Crystal record: YSc2Ge4 (Immm)

YSc2Ge4 was built from YSc2Si4 (Immm) by replacing Si by Ge.

How was it computed?
The geometry is from PBEsol (our DFT code, 420 eV cutoff) under symmetry constraints. Values from the machine-learned potential PET-OMat-S and r2SCAN (our DFT code) follow a separate relaxation.

Computing times, on virtual CPUs of a shared AMD EPYC server
Method | k-points | One run
PBEsol (our DFT code) | 10×10×10 | 67 s on 1 CPU
OFR2 (VASP) | 10×10×10 | not given
r2SCAN (our DFT code) | 10×10×10 | 72 s on 1 CPU
PET-OMat-S | n/a | under 1 s on 1 CPU
One run is the wall time to compute the 7-atom cell from scratch, at fixed geometry with those k-points, plus any analysis of its bands, orbitals and charges, which differs between methods.

The density of states is a broadened average over interpolated bands, and can be 20% or more from the value at the Fermi level itself.

Where are the atoms?
data_YSc2Ge4
_symmetry_space_group_name_H-M 'Immm'
_symmetry_Int_Tables_number 71
_cell_length_a 3.861
_cell_length_b 4.008
_cell_length_c 17.556
_cell_angle_alpha 90
_cell_angle_beta 90
_cell_angle_gamma 90
loop_
_atom_site_label
_atom_site_fract_x
_atom_site_fract_y
_atom_site_fract_z
Ge1 0 0 0.4305
Ge2 0 0.5 0.1645
Sc1 0.5 0 0.1814
Y1 0 0 0

What does the calculation predict?
Formation energy (eV/atom): PBEsol gives −0.770, PET-OMat-S gives −0.690, r2SCAN gives −0.760
Volume per atom (Å³): PBEsol gives 19.41, PET-OMat-S gives 20.32, r2SCAN gives 19.96
Bulk modulus (GPa): PBEsol gives 87, PET-OMat-S gives 75
Density of states at E_F (states/eV per atom): PBEsol gives 0.37, r2SCAN gives 0.34
Shear modulus (GPa): PBEsol gives 38, PET-OMat-S gives 34
Debye temperature from elasticity (K): PBEsol gives 317, PET-OMat-S gives 305
Highest phonon at Γ (cm⁻¹): PBEsol gives 270, PET-OMat-S gives 251, r2SCAN gives 260

It has no band gap in PBEsol, and the states at the Fermi level are mainly Sc d and Ge p.

What is known of its stability?
At 0 K, PBEsol finds no imaginary vibration at the zone centre, though r2SCAN finds almost no stiffness against one strain.